Relaxed structures: Ni7Ge2Si

Films of Ni7Ge2Si with (100) faces were cut to different thicknesses. Each has the bulk's composition, and bare surfaces. Indices refer to the conventional cell of the ordered crystal (I4/mmm). The in-plane lattice was held at the bulk's, and all atoms relaxed.

Ni7Ge2Si (I4/mmm), relaxed in PBEsol:
{"group": "I4/mmm", "cell": {"a": 3.6, "c": 18.453}, "sites": [["Ge", "4e", 0, 0, 0.1692], ["Ni", "2a", 0, 0, 0], ["Ni", "4d", 0, 0.5, 0.25], ["Ni", "8g", 0, 0.5, 0.0875], ["Si", "2b", 0, 0, 0.5]]}

The (100) surface of Ni7Ge2Si (I4/mmm), 3.6 Å film, relaxed in r2SCAN:
20
Lattice="18.3267 0 0 0 3.625 0 0 0 14.7998" pbc="T T F"
Ni 1.357 0 6.435
Ni 16.97 0 6.435
Ge 6.155 1.813 6.542
Ni 9.163 1.813 6.451
Ge 12.171 1.813 6.542
Ni 4.809 0 6.643
Ni 13.518 0 6.643
Si 0 1.813 6.583
Ni 7.512 0 6.654
Ni 10.815 0 6.654
Ni 1.652 1.813 8.146
Ni 16.675 1.813 8.146
Si 9.163 0 8.217
Ni 4.354 1.813 8.157
Ni 13.972 1.813 8.157
Ni 0 0 8.349
Ge 3.008 0 8.257
Ge 15.319 0 8.257
Ni 7.806 1.813 8.365
Ni 10.52 1.813 8.365

The (100) surface of Ni7Ge2Si (I4/mmm), 3.6 Å film, relaxed in PBEsol:
20
Lattice="18.4531 0 0 0 3.5996 0 0 0 14.7998" pbc="T T F"
Ni 9.227 1.8 6.431
Ni 1.371 0 6.458
Ni 17.082 0 6.458
Ge 6.19 1.8 6.546
Ge 12.263 1.8 6.546
Ni 4.833 0 6.64
Ni 7.556 0 6.633
Ni 10.897 0 6.633
Ni 13.62 0 6.64
Si 0 1.8 6.626
Si 9.227 0 8.174
Ni 1.67 1.8 8.166
Ni 4.393 1.8 8.16
Ni 14.06 1.8 8.16
Ni 16.783 1.8 8.166
Ge 3.037 0 8.254
Ge 15.417 0 8.254
Ni 7.855 1.8 8.342
Ni 10.598 1.8 8.342
Ni 0 0 8.368

The (100) surface of Ni7Ge2Si (I4/mmm), 5.4 Å film, relaxed in r2SCAN:
30
Lattice="18.3267 0 0 0 3.625 0 0 0 16.5996" pbc="T T F"
Ge 6.14 1.813 6.253
Ge 12.187 1.813 6.253
Ni 1.439 0 6.515
Ni 16.888 0 6.515
Si 0 1.813 6.632
Ni 4.867 0 6.675
Ni 7.498 0 6.687
Ni 10.829 0 6.687
Ni 13.46 0 6.675
Ni 9.163 1.813 6.721
Ni 0 0 8.3
Ge 3.155 0 8.3
Si 9.163 0 8.3
Ge 15.172 0 8.3
Ni 1.685 1.813 8.3
Ni 4.652 1.813 8.3
Ni 7.34 1.813 8.3
Ni 10.987 1.813 8.3
Ni 13.675 1.813 8.3
Ni 16.641 1.813 8.3
Ni 4.867 0 9.924
Ni 7.498 0 9.913
Ni 10.829 0 9.913
Ni 13.46 0 9.924
Ni 9.163 1.813 9.879
Si 0 1.813 9.968
Ni 1.439 0 10.085
Ni 16.888 0 10.085
Ge 6.14 1.813 10.347
Ge 12.187 1.813 10.347

The (100) surface of Ni7Ge2Si (I4/mmm), 5.4 Å film, relaxed in PBEsol:
30
Lattice="18.4531 0 0 0 3.5996 0 0 0 16.5996" pbc="T T F"
Ge 6.185 1.8 6.239
Ge 12.268 1.8 6.239
Ni 1.465 0 6.529
Ni 16.988 0 6.529
Si 0 1.8 6.645
Ni 4.911 0 6.695
Ni 7.546 0 6.694
Ni 10.907 0 6.694
Ni 13.542 0 6.695
Ni 9.227 1.8 6.758
Ni 0 0 8.3
Ge 3.181 0 8.3
Si 9.227 0 8.3
Ge 15.272 0 8.3
Ni 1.702 1.8 8.3
Ni 4.693 1.8 8.3
Ni 7.351 1.8 8.3
Ni 11.102 1.8 8.3
Ni 13.761 1.8 8.3
Ni 16.751 1.8 8.3
Ni 9.227 1.8 9.842
Ni 4.911 0 9.904
Ni 7.546 0 9.906
Ni 10.907 0 9.906
Ni 13.542 0 9.904
Si 0 1.8 9.954
Ni 1.465 0 10.071
Ni 16.988 0 10.071
Ge 6.185 1.8 10.36
Ge 12.268 1.8 10.36

The (100) surface of Ni7Ge2Si (I4/mmm), 7.2 Å film, relaxed in r2SCAN:
40
Lattice="18.3267 0 0 0 3.625 0 0 0 18.3993" pbc="T T F"
Ni 1.283 0 5.958
Ni 17.043 0 5.958
Si 0 1.813 6.121
Ge 6.56 1.813 6.628
Ge 11.767 1.813 6.628
Ni 7.869 0 7.105
Ni 10.458 0 7.105
Ge 3.231 0 7.185
Ge 15.095 0 7.185
Ni 5.501 0 7.559
Ni 12.826 0 7.559
Ni 1.745 1.813 7.684
Ni 16.582 1.813 7.684
Ni 9.163 1.813 7.786
Ni 0 0 8.039
Ni 4.133 1.813 8.506
Ni 14.194 1.813 8.506
Ni 6.901 1.813 8.986
Ni 11.426 1.813 8.986
Si 9.163 0 9.07
Si 0 1.813 9.329
Ni 2.263 0 9.413
Ni 16.064 0 9.413
Ni 5.031 0 9.893
Ni 13.296 0 9.893
Ni 9.163 1.813 10.361
Ni 0 0 10.613
Ni 7.418 0 10.715
Ni 10.909 0 10.715
Ni 3.662 1.813 10.84
Ni 14.664 1.813 10.84
Ge 5.932 1.813 11.214
Ge 12.395 1.813 11.214
Ni 1.294 1.813 11.294
Ni 17.032 1.813 11.294
Ge 2.604 0 11.771
Ge 15.723 0 11.771
Si 9.163 0 12.278
Ni 7.88 1.813 12.441
Ni 10.447 1.813 12.441

The (100) surface of Ni7Ge2Si (I4/mmm), 7.2 Å film, relaxed in PBEsol:
40
Lattice="18.4531 0 0 0 3.5996 0 0 0 18.3993" pbc="T T F"
Ni 1.293 0 5.985
Ni 17.16 0 5.985
Si 0 1.8 6.165
Ge 6.59 1.8 6.619
Ge 11.864 1.8 6.619
Ni 7.907 0 7.123
Ni 10.546 0 7.123
Ge 3.259 0 7.187
Ge 15.194 0 7.187
Ni 5.536 0 7.572
Ni 12.917 0 7.572
Ni 1.764 1.8 7.711
Ni 16.689 1.8 7.711
Ni 9.227 1.8 7.771
Ni 0 0 8.052
Ni 4.157 1.8 8.507
Ni 14.296 1.8 8.507
Ni 6.944 1.8 8.974
Ni 11.509 1.8 8.974
Si 9.227 0 9.061
Si 0 1.8 9.338
Ni 2.283 0 9.425
Ni 16.17 0 9.425
Ni 5.07 0 9.893
Ni 13.383 0 9.893
Ni 9.227 1.8 10.347
Ni 0 0 10.629
Ni 7.463 0 10.688
Ni 10.99 0 10.688
Ni 3.69 1.8 10.828
Ni 14.763 1.8 10.828
Ge 5.967 1.8 11.212
Ge 12.486 1.8 11.212
Ni 1.32 1.8 11.277
Ni 17.133 1.8 11.277
Ge 2.637 0 11.781
Ge 15.816 0 11.781
Si 9.227 0 12.235
Ni 7.934 1.8 12.414
Ni 10.519 1.8 12.414
